Relaxed structures: K3NaCr2O8

One point defect at a time was put into K3NaCr2O8: O vacancy (site 2 of 2); Cr vacancy. The perfect cell has 28 atoms. Its lattice was held, and the atoms relaxed.

A neutral O vacancy (site 2 of 2) in K3NaCr2O8 (P-3m1), 28-atom cell, spin-polarized, relaxed in PBE (Quantum ESPRESSO):
27
Lattice="0 2.9721 -5.1478 0 2.9721 5.1478 15.2355 0 0" pbc="T T T"
O 6.094 2.972 -3.287
O 13.723 2.972 -3.277
K 1.281 2.972 -1.716
O 3.883 2.972 -1.716
Cr 5.524 2.972 -1.716
K 8.906 2.972 -1.716
O 11.506 2.972 -1.716
Cr 13.146 2.972 -1.716
O 6.094 1.611 -0.93
O 13.723 1.62 -0.935
O 6.094 4.333 -0.93
O 13.723 4.324 -0.935
Na 0.065 0 0
K 3.761 0 0
Na 7.605 0 0
K 11.452 0 0
O 1.612 1.554 0.897
O 9.093 1.623 0.937
O 9.093 4.322 0.937
O 1.612 4.39 0.897
Cr 1.961 2.972 1.716
K 6.398 2.972 1.716
Cr 9.68 2.972 1.716
O 11.314 2.972 1.716
K 13.913 2.972 1.716
O 9.093 2.972 3.274
O 1.612 2.972 3.354

A neutral Cr vacancy in K3NaCr2O8 (P-3m1), 28-atom cell, spin-polarized, relaxed in PBE (Quantum ESPRESSO):
27
Lattice="0 2.9721 -5.1478 0 2.9721 5.1478 15.2355 0 0" pbc="T T T"
O 13.711 2.972 -3.277
O 6.15 2.972 -2.978
K 1.388 2.972 -1.716
O 4.464 2.972 -1.716
K 8.73 2.972 -1.716
O 11.496 2.972 -1.716
Cr 13.13 2.972 -1.716
O 6.15 1.879 -1.085
O 6.15 4.065 -1.085
O 13.711 1.62 -0.935
O 13.711 4.324 -0.935
K 3.851 0 0
Na 7.642 0 0
K 11.374 0 0
Na 15.188 0 0
O 1.501 1.614 0.932
O 9.065 1.621 0.936
O 1.501 4.33 0.932
O 9.065 4.323 0.936
Cr 2.063 2.972 1.716
O 3.692 2.972 1.716
K 6.265 2.972 1.716
Cr 9.645 2.972 1.716
O 11.282 2.972 1.716
K 13.889 2.972 1.716
O 1.501 2.972 3.284
O 9.065 2.972 3.276
